Relaxed structures: Pb3SnSeTe2S

The S and Te atoms of Pb3SnSeTe2S were arranged in different patterns on the sites that they share. All patterns used one cell of 16 atoms with 6 of these sites, and the atoms and the lattice relaxed.

Pb3SnSeTe2S (Pmm2), Pmm2 order with 46% unlike pairs, relaxed in HSE06 (VASP):
{"group": "Pmm2", "cell": {"a": 4.4, "b": 6.318, "c": 8.856}, "sites": [["Pb", "1b", 0, 0.5, 0.5132], ["Pb", "1c", 0.5, 0, 0.2234], ["Pb", "1c", 0.5, 0, 0.767], ["S", "1a", 0, 0, 0.9983], ["Se", "1d", 0.5, 0.5, 0.7621], ["Sn", "1b", 0, 0.5, 0.9884], ["Te", "1a", 0, 0, 0.5004], ["Te", "1d", 0.5, 0.5, 0.2471]]}

Pb3SnSeTe2S (Pmm2), Pmm2 order with 46% unlike pairs, relaxed in PBEsol (VASP):
{"group": "Pmm2", "cell": {"a": 4.355, "b": 6.244, "c": 8.754}, "sites": [["Pb", "1b", 0, 0.5, 0.5155], ["Pb", "1c", 0.5, 0, 0.2235], ["Pb", "1c", 0.5, 0, 0.7678], ["S", "1a", 0, 0, 0.9972], ["Se", "1d", 0.5, 0.5, 0.7611], ["Sn", "1b", 0, 0.5, 0.9896], ["Te", "1a", 0, 0, 0.4986], ["Te", "1d", 0.5, 0.5, 0.2467]]}

Pb3SnSeTe2S (Pmm2), Pmm2 order with 46% unlike pairs, relaxed in r2SCAN (VASP):
{"group": "Pmm2", "cell": {"a": 4.412, "b": 6.332, "c": 8.873}, "sites": [["Pb", "1b", 0, 0.5, 0.5141], ["Pb", "1c", 0.5, 0, 0.2239], ["Pb", "1c", 0.5, 0, 0.7678], ["S", "1a", 0, 0, 0.998], ["Se", "1d", 0.5, 0.5, 0.7614], ["Sn", "1b", 0, 0.5, 0.9886], ["Te", "1a", 0, 0, 0.5005], ["Te", "1d", 0.5, 0.5, 0.2458]]}

Pb3SnSeTe2S (Pmm2), Pmm2 order with 62% unlike pairs, relaxed in HSE06 (VASP):
{"group": "Pmm2", "cell": {"a": 4.401, "b": 6.276, "c": 9.244}, "sites": [["Pb", "1b", 0, 0.5, 0.4555], ["Pb", "1c", 0.5, 0, 0.2512], ["Pb", "1c", 0.5, 0, 0.7533], ["S", "1d", 0.5, 0.5, 0.2659], ["Se", "1d", 0.5, 0.5, 0.7781], ["Sn", "1b", 0, 0.5, 0.9757], ["Te", "1a", 0, 0, 0.0097], ["Te", "1a", 0, 0, 0.5106]]}

Pb3SnSeTe2S (Pmm2), Pmm2 order with 62% unlike pairs, relaxed in PBEsol (VASP):
{"group": "Pmm2", "cell": {"a": 4.369, "b": 6.196, "c": 9.031}, "sites": [["Pb", "1b", 0, 0.5, 0.4586], ["Pb", "1c", 0.5, 0, 0.2537], ["Pb", "1c", 0.5, 0, 0.7553], ["S", "1d", 0.5, 0.5, 0.2584], ["Se", "1d", 0.5, 0.5, 0.7728], ["Sn", "1b", 0, 0.5, 0.9806], ["Te", "1a", 0, 0, 0.0099], ["Te", "1a", 0, 0, 0.5106]]}

Pb3SnSeTe2S (Pmm2), Pmm2 order with 62% unlike pairs, relaxed in r2SCAN (VASP):
{"group": "Pmm2", "cell": {"a": 4.41, "b": 6.286, "c": 9.264}, "sites": [["Pb", "1a", 0, 0, 0.2514], ["Pb", "1a", 0, 0, 0.7532], ["Pb", "1d", 0.5, 0.5, 0.4562], ["S", "1b", 0, 0.5, 0.2659], ["Se", "1b", 0, 0.5, 0.7774], ["Sn", "1d", 0.5, 0.5, 0.9751], ["Te", "1c", 0.5, 0, 0.0099], ["Te", "1c", 0.5, 0, 0.5109]]}

Pb3SnSeTe2S (Fmm2), relaxed in PBEsol (VASP):
{"group": "Fmm2", "cell": {"a": 8.715, "b": 12.388, "c": 17.532}, "sites": [["Pb", "8c", 0, 0.238, 0.2446], ["Pb", "8d", 0.2269, 0, 0.1242], ["Pb", "8d", 0.2493, 0, 0.8749], ["S", "4a", 0, 0, 0.2561], ["S", "4a", 0, 0, 0.9947], ["Se", "8b", 0.25, 0.25, 0.1215], ["Sn", "8c", 0, 0.2385, 0.0067], ["Te", "4a", 0, 0, 0.5061], ["Te", "4a", 0, 0, 0.7429], ["Te", "8b", 0.25, 0.25, 0.3781]]}

Pb3SnSeTe2S (Fmm2), relaxed in r2SCAN (VASP):
{"group": "Fmm2", "cell": {"a": 8.841, "b": 12.568, "c": 18.007}, "sites": [["Pb", "8c", 0, 0.2358, 0.2486], ["Pb", "8d", 0.2297, 0, 0.13], ["Pb", "8d", 0.2337, 0, 0.8848], ["S", "4a", 0, 0, 0.2437], ["S", "4a", 0, 0, 0.993], ["Se", "8b", 0.25, 0.25, 0.1151], ["Sn", "8c", 0, 0.2457, 0.0101], ["Te", "4a", 0, 0, 0.5009], ["Te", "4a", 0, 0, 0.7412], ["Te", "8b", 0.25, 0.25, 0.3719]]}

Pb3SnSeTe2S (C2), relaxed in PBEsol (VASP):
{"group": "C2", "cell": {"a": 8.719, "b": 17.728, "c": 7.57, "beta": 125.07}, "sites": [["Pb", "4c", 0.2299, 0.1195, 0.9927], ["Pb", "4c", 0.2473, 0.8809, 0.024], ["Pb", "4c", 0.2474, 0.2389, 0.4998], ["S", "2a", 0, 0.0019, 0], ["S", "2b", 0, 0.3911, 0.5], ["Se", "2b", 0, 0.1213, 0.5], ["Se", "2b", 0, 0.6284, 0.5], ["Sn", "4c", 0.2444, 0.4953, 0.5156], ["Te", "2a", 0, 0.2609, 0], ["Te", "2a", 0, 0.5027, 0], ["Te", "2a", 0, 0.7452, 0], ["Te", "2b", 0, 0.8795, 0.5]]}

Pb3SnSeTe2S (C2), relaxed in r2SCAN (VASP):
{"group": "C2", "cell": {"a": 8.817, "b": 18.194, "c": 7.668, "beta": 125.01}, "sites": [["Pb", "4c", 0.2277, 0.1173, 0.9883], ["Pb", "4c", 0.2474, 0.7355, 0.499], ["Pb", "4c", 0.2481, 0.879, 0.02], ["S", "2a", 0, 0.0033, 0], ["S", "2b", 0, 0.3964, 0.5], ["Se", "2b", 0, 0.1268, 0.5], ["Se", "2b", 0, 0.6293, 0.5], ["Sn", "4c", 0.2418, 0.4931, 0.5151], ["Te", "2a", 0, 0.2609, 0], ["Te", "2a", 0, 0.5036, 0], ["Te", "2a", 0, 0.7476, 0], ["Te", "2b", 0, 0.8823, 0.5]]}
